Ta4AlC2As (P-6m2)

Ta4AlC2As was derived from Ta4SnC2As (P-6m2) by replacing Sn by Al.

How was it computed?
We optimised the atoms and lattice with plane-wave r2SCAN in our DFT code, keeping the symmetry. For comparison we relaxed it with the hybrid HSE06 (our DFT code).

Computing times, on virtual CPUs of a shared AMD EPYC server
Method | k-points | One run
r2SCAN (our DFT code) | 14×14×3 | 55 s on 1 CPU
SCAN (VASP) | 14×14×3 | not given
HSE06 (our DFT code) | 11×11×3 | 39 s on 6 CPUs
One run is the wall time to compute the 8-atom cell from scratch, at fixed geometry with those k-points, plus any analysis of its bands, orbitals and charges, which differs between methods.

The formation energy's elemental references include diamond-cubic C. The resistivity is only the part that phonons cause in a perfect, ordered crystal, by the Boltzmann equation with harmonic phonons and no thermal expansion. In tests, half of 74 compounds measured 1.1 to 2 times r2SCAN's value, or 1.2 to 2.1 times PBEsol's, in part from their defects. A quarter measured more, carbides often several times as much, and a few about a third less than was computed. Spin-orbit coupling is left out, and can matter with Ta: in tests with Ta, W, Re, Ir and Pt, leaving it out put the resistivity 4 to 36% low. The mean over directions is the inverse of the mean conductivity, and is near a polycrystal's value. HSE06 tends to make a metal's bands too wide and its moments too large, so a GGA is often nearer to measurement.

Where are the atoms?
{"space_group": "P-6m2 (No. 187)", "abc_angstrom": [3.208, 3.208, 12.819], "angles": [90, 90, 120], "sites": [["C", "2h", 0.3333, 0.6667, 0.2602], ["As", "1b", 0, 0, 0.5], ["Al", "1e", 0.6667, 0.3333, 0], ["Ta", "2i", 0.6667, 0.3333, 0.3534], ["Ta", "2g", 0, 0, 0.1693]]}

What is known of its stability?
At 0 K, r2SCAN finds no imaginary vibration in a supercell of 400 atoms.

What does the calculation predict?
Property | r2SCAN | HSE06
Formation energy (eV/atom) | −0.616 | −0.666
Volume per atom (Å³) | 14.28 | 14.20
Resistivity from phonons at 300 K (mean over directions), in μΩ cm | 21.4 | n/a

It has no band gap in r2SCAN, and the states at the Fermi level are mainly Ta d. It has none in HSE06 either.